Crystal record: CuGaNI (I212121)

CuGaNI was built from CuGaNCl (I212121; itself made from CuGaSe2 by substitution) by replacing Cl by I.

We optimised the atoms and lattice with plane-wave PBE in VASP, keeping the symmetry. We then ran r2SCAN (GPAW) on the result. For comparison we relaxed it with the machine-learned potential PET-MAD-S 1.6.

Computing times, on virtual CPUs of a shared server
Method | k-points | One run
PBE (VASP) | 7×7×7 | not given
r2SCAN (GPAW) | 7×7×7 | 7.8 min on 8 CPUs
PET-MAD-S 1.6 | n/a | under 1 s on 1 CPU
One run is the wall time to compute the 8-atom cell from scratch, at fixed geometry with those k-points, plus any analysis of its bands, orbitals and charges, which differs between methods.

Spin-orbit coupling is left out of the properties listed below, though the crystal holds I. The formation energy's elemental references include the I2 molecule.

The crystal is orthorhombic (I212121). Its primitive cell in extended XYZ format, in Å:
8
Lattice="-2.5389 2.5742 5.9559 2.5389 -2.5742 5.9559 2.5389 2.5742 -5.9559" pbc="T T T"
N 1.269 0.154 0
N 1.269 -0.154 5.956
I 1.326 2.574 2.978
I 3.752 0 2.978
Cu 0 1.287 6.379
Cu 2.539 1.287 5.532
Ga 0 1.287 0.916
Ga 2.539 1.287 -0.916

Ga has 2 I at 2.77 and 2 N at 1.93 Å; Cu has 2 I at 3.11 and 2 N at 1.97 Å.

Method | Band gap (eV) | Formation energy (eV/atom) | Volume per atom (Å³) | Bulk modulus (GPa)
PBE | 0.00 | 0.026 | 19.46 | n/a
PET-MAD-S 1.6 | n/a | −0.066 | 18.66 | 76
r2SCAN | 0.15 | n/a | n/a | n/a

It has no band gap in PBE.

At 0 K, PET-MAD-S 1.6 finds no imaginary vibration in a supercell of 64 atoms. In PBE it is unstable against its elements.